Crystal record: LaCu2P2 (I4/mmm)

The starting structure is a calculated one from the Alexandria database (agm002177707).

Method
Our DFT code relaxed the cell in r2SCAN, with our DFT code's soft PAW datasets, plane waves to 500 eV, Gaussian smearing of 0.1 eV. A copy was also relaxed with the hybrid HSE06 (our DFT code).

Computing times, on virtual CPUs of a shared AMD EPYC server
Method | k-points | One run
r2SCAN (our DFT code) | 9×9×9 | 24 s on 1 CPU
MS-B86bl (VASP) | 9×9×9 | not given
SCAN (GPAW) | 9×9×9 | not given
HSE06 (our DFT code) | 7×7×7 | 53 s on 2 CPUs
HSEsol (our DFT code) | 7×7×7 | 56 s on 2 CPUs
One run is the wall time to compute the 5-atom cell from scratch, at fixed geometry with those k-points, plus any analysis of its bands, orbitals and charges, which differs between methods.

The formation energy's elemental references include orthorhombic P. The plasma energy is the unscreened one, from the bands' slopes on the Fermi surface, which was sampled on a fine grid of its own, and not on the k-mesh. It is not the plasmon's energy, which is shifted by transitions between bands. Among metals that have been measured, Drude fits to optical data mostly come within 10% of such values for simple and noble metals. They are up to about 40% lower for transition metals and their compounds, and lower still for strongly correlated ones. The mean over directions is a root mean square. The resistivity is only the part that phonons cause in a perfect, ordered crystal, by the Boltzmann equation with harmonic phonons and no thermal expansion. In tests, half of 74 compounds measured 1.1 to 2 times r2SCAN's value, or 1.2 to 2.1 times PBEsol's, in part from their defects. A quarter measured more, carbides often several times as much, and a few about a third less than was computed. The mean over directions is the inverse of the mean conductivity, and is near a polycrystal's value. HSE06 tends to make a metal's bands too wide and its moments too large, so a GGA is often nearer to measurement.

Structure
The crystal is tetragonal (I4/mmm). Its primitive cell in JSON:
{"lattice_angstrom": [[0.0, -3.8987, 0.0], [-3.8987, 0.0, 0.0], [1.9493, -1.9493, -5.6138]], "species": ["P", "P", "Cu", "Cu", "La"], "fractional": [[0.367, 0.633, 0.2661], [0.633, 0.367, 0.7339], [0.75, 0.75, 0.5], [0.25, 0.25, 0.5], [0.0, 0.0, 0.0]]}

Properties
Formation energy (eV/atom): r2SCAN gives −0.837, HSE06 gives −0.821
Volume per atom (Å³): r2SCAN gives 17.07, HSE06 gives 16.97
Resistivity from phonons at 300 K (mean over directions), in μΩ cm: r2SCAN gives 30.9
Drude plasma energy (mean over directions), in eV: r2SCAN gives 4.29

It has no band gap in r2SCAN. It has none in HSE06 or HSEsol either.

Stability
At 0 K, r2SCAN finds no imaginary vibration in a supercell of 320 atoms.